VPd2Te4Se2 (P3m1)

This crystal was built from TiPd2Te4Se2 (P3m1; itself made from PdTe2 by substitution) by replacing Ti by V.

The geometry is from PBE+D3(BJ) (VASP, 500 eV cutoff) under symmetry constraints.

Computing times, on virtual CPUs of a shared server
Method | k-points | One run
PBE+D3(BJ) (VASP) | 9×9×2 | 4.9 min on 2 CPUs
One run is the wall time to compute the 9-atom cell from scratch, at fixed geometry with those k-points, plus any analysis of its bands, orbitals and charges, which differs between methods.

A machine-learned potential finds that this structure, once disturbed, distorts and gains at least 8 meV per atom. The density of states is a broadened average over interpolated bands, and can be 20% or more from the value at the Fermi level itself. The spins were started parallel, and another order may lie lower.

The crystal is trigonal (P3m1). Its primitive cell in POSCAR format:
VPd2Te4Se2
1.0
1.9265 -3.3368 0
-3.853 0 0
0 0 -15.8323
V Se Pd Te
1 2 2 4
Direct
0 0 0.6716
0.3333 0.6667 0.925
0.3333 0.6667 0.2355
0 0 0.0052
0 0 0.3168
0.6667 0.3333 0.7708
0.3333 0.6667 0.5724
0.6667 0.3333 0.4076
0.6667 0.3333 0.0952

Method | Formation energy (eV/atom) | Spin moment per atom (μB) | Volume per atom (Å³) | Density of states at E_F (states/eV per atom)
PBE+D3(BJ) | −0.283 | 0.18 | 22.62 | 0.59

It has no band gap in PBE+D3(BJ).